Computed properties of NbHf2Te3SSe2 (Cm)

This crystal was built from NbSn2S4Se2 (C2/m; itself made from SnS2 by substitution) by replacing 75% of the S by Te in an ordered pattern, then replacing Sn by Hf.

r2SCAN+D3(BJ): meta-GGA DFT (our DFT code), gave the structure
HSE06+D3(BJ): hybrid DFT (our DFT code), relaxed for itself
rVV10: plane-wave DFT (our DFT code), relaxed for itself

Computing times, on virtual CPUs of a shared AMD EPYC server
Method | k-points | One run
r2SCAN+D3(BJ) (our DFT code) | 8×8×3 | 3.3 min on 1 CPU
rVV10 (our DFT code) | 8×8×3 | 2.4 min on 1 CPU
r2SCAN (GPAW) | 8×8×3 | not given
HSE12s+SOC (our DFT code) | 8×8×3 | 14 min on 16 CPUs
HSE06+D3(BJ) (our DFT code) | 8×8×3 | 2.1 min on 8 CPUs
PBEsol+DMFT (w2dynamics) | 10×10×4 | not given
One run is the wall time to compute the 9-atom cell from scratch, at fixed geometry with those k-points, plus any analysis of its bands, orbitals and charges, which differs between methods. DMFT's k-points and times are for primitive cells, which can have fewer atoms, and one run covers its bands and all the iterations of its loop.

The formation energy's elemental references include the S8 molecule. HSE06+D3(BJ) (our DFT code): In tests on layered crystals, this functional made a layer's own lattice about 1% too small, and put the layers about 3% too close. HSE06+D3(BJ) tends to make a metal's bands too wide and its moments too large, so a GGA is often nearer to measurement. The density of states is a broadened average over interpolated bands, and can be 20% or more from the value at the Fermi level itself.

Property | r2SCAN+D3(BJ) | HSE06+D3(BJ) | rVV10
Formation energy (eV/atom) | −1.092 | −1.071 | −0.893
Volume per atom (Å³) | 26.45 | 24.20 | 27.11
Bulk modulus (GPa) | 31 | n/a | 33
Density of states at E_F (states/eV per atom) | 0.42 | 0.30 | 0.48
Shear modulus (GPa) | 21 | n/a | 20
Highest phonon at Γ (cm⁻¹) | n/a | n/a | 297

It has no band gap in r2SCAN+D3(BJ), and the states at the Fermi level are mainly Nb d and Hf d. It has none in HSE12s+SOC or HSE06+D3(BJ) either. Dynamical mean-field theory (PBEsol+DMFT in w2dynamics; U = 3 eV and J = 0.48 eV on Nb d; a static U of 3 eV on S p and 3 eV on Se p and 2 eV on Te p) describes the paramagnet at 600 K. Such results depend on U and J, and some true Mott insulators stay metals. The paramagnet is a Fermi liquid. It has a mass enhancement of 1.2 and no large unscreened d moment.

At 0 K, rVV10 finds no imaginary vibration at the zone centre.

The crystal is monoclinic, Cm (No. 8), with a = 14.391 Å, b = 3.734 Å, c = 9.432 Å, β = 110.1°. Its sites are Te 2a (0.6489, 0, 0.520), 2a (0.6775, 0, 0.143), 2a (0.3161, 0, 0.869); S 2a (0.3756, 0, 0.467); Se 2a (0.9699, 0, 0.206), 2a (0.0209, 0, 0.784); Nb 2a (0.9964, 0, 0.494); Hf 2a (0.6573, 0, 0.829), 2a (0.3374, 0, 0.188).